Magnetic moments of MnNiGe (Pnma)

The starting structure is Materials Project mp-20007.

VASP relaxed the atoms and the lattice in PBE, with PBE PAW potentials (Mn_pv, Ni_pv, Ge_d), a 520 eV cutoff, Gaussian smearing of 0.1 eV and 5×7×4 k-points along the computed cell's own vectors. The spins are collinear and spin–orbit coupling is left out, so no moment has an orbital part. An atom's moment is the part within a sphere round it, so the atoms' moments needn't add up to the cell's. In a test, such moments on V to Ni lay typically 0.2 to 0.4 μB from measured ordered moments. In a test, a search of spin orders like the one below ended with antiparallel spins for three in four known antiferromagnets, and with parallel ones for seven in eight ferromagnets.

Computing times, on virtual CPUs of a shared Intel Xeon server
Method | k-points | Work | Runs | Total CPU time
PBE (VASP) | 5×7×4 | 1 cell of 12 atoms, relaxed | 6 | 3.9 h
A total includes any relaxation, mostly from another method's geometry, and further runs for band edges, spin states, other properties or references, whose cells and meshes can differ.

The PBE formation energy is against the pure elements, each relaxed by the same method, and has no fitted corrections. In a test on known compounds, such values lay typically 0.05 eV per atom from measured enthalpies, and over 0.18 in one case of ten. It doesn't show whether the crystal is stable against other compounds.

The crystal is orthorhombic (Pnma). Its 12-atom cell in POSCAR format:
MnNiGe
1.0
6.0071 0 0
0 3.6601 0
0 0 7.1036
Mn Ni Ge
4 4 4
Direct
0.9651 0.25 0.3217
0.5349 0.75 0.8217
0.4651 0.25 0.1783
0.0349 0.75 0.6783
0.6412 0.75 0.441
0.8588 0.25 0.941
0.1412 0.75 0.059
0.3588 0.25 0.559
0.7515 0.75 0.1273
0.2485 0.25 0.8727
0.2515 0.75 0.3727
0.7485 0.25 0.6273

Spin moments in μB, in the same order of atoms:
PBE: 3.02 3.02 3.02 3.02 0.10 0.10 0.10 0.10 −0.13 −0.13 −0.13 −0.13

Property | Method and value
Net spin moment of the 12-atom cell | PBE gives 11.89 μB
Formation energy | PBE gives −0.243 eV/atom
Volume | PBE gives 13.02 Å³ per atom

In PBE the state given has parallel spins, and no gap or one of under 0.1 eV. Its spins started with sizes of 4 μB on Mn and 1.5 μB on Ni. The crystal was first relaxed from a start with parallel spins, and two other patterns of signs were then tried at that geometry. The first state is the one given. The nearest other had antiparallel spins that cancel, and lay 55 meV per atom of Mn above it. An order that wasn't tried may lie lower. The relaxation kept the symmetry of the atoms and their starting spins. Any distortions of under 0.02 Å were then averaged out.

The measured lattice constant b is 3.717 Å at 100 K (Chen et al., 2024), while PBE gives 3.660 Å. The measured lattice constant a is 6.041 Å at 100 K (Chen et al., 2024), while PBE gives 6.007 Å. The measured lattice constant c is 7.078 Å at 100 K (Chen et al., 2024), while PBE gives 7.104 Å. The measured ordered moment of Mn is 2.75 μB (quoted by Fortunato et al., 2023; it includes the orbital moment).